Relaxed structures: Ca2NBr

In Ca2NBr, every Ca atom was replaced by Mg or Ba. Each began in the structure of Ca2NBr, and the atoms and the lattice relaxed within its symmetry.

Ca2NBr (R-3m), relaxed in r2SCAN (VASP):
{"group": "R-3m", "cell": {"a": 3.71, "c": 20.599}, "sites": [["Br", "3b", 0, 0, 0.5], ["Ca", "6c", 0, 0, 0.2743], ["N", "3a", 0, 0, 0]]}

Ca2NBr (R-3m), relaxed in LDA (SIESTA):
{"group": "R-3m", "cell": {"a": 3.61, "c": 20.202}, "sites": [["Br", "3b", 0, 0, 0.5], ["Ca", "6c", 0, 0, 0.2739], ["N", "3a", 0, 0, 0]]}

Mg2NBr (R-3m), relaxed in PBEsol (VASP):
{"group": "R-3m", "cell": {"a": 3.355, "c": 18.586}, "sites": [["Br", "3b", 0, 0, 0.5], ["Mg", "6c", 0, 0, 0.2798], ["N", "3a", 0, 0, 0]]}

Mg2NBr (R-3m), relaxed in LDA (SIESTA):
{"group": "R-3m", "cell": {"a": 3.329, "c": 18.51}, "sites": [["Br", "3b", 0, 0, 0.5], ["Mg", "6c", 0, 0, 0.2794], ["N", "3a", 0, 0, 0]]}

Ba2NBr (R-3m), relaxed in r2SCAN (VASP):
{"group": "R-3m", "cell": {"a": 4.138, "c": 23.728}, "sites": [["Ba", "6c", 0, 0, 0.2717], ["Br", "3b", 0, 0, 0.5], ["N", "3a", 0, 0, 0]]}

Ba2NBr (R-3m), relaxed in PBEsol (VASP):
{"group": "R-3m", "cell": {"a": 4.077, "c": 23.486}, "sites": [["Ba", "6c", 0, 0, 0.2714], ["Br", "3b", 0, 0, 0.5], ["N", "3a", 0, 0, 0]]}

Ba2NBr (R-3m), relaxed in LDA (SIESTA):
{"group": "R-3m", "cell": {"a": 4.033, "c": 23.182}, "sites": [["Ba", "6c", 0, 0, 0.2705], ["Br", "3b", 0, 0, 0.5], ["N", "3a", 0, 0, 0]]}
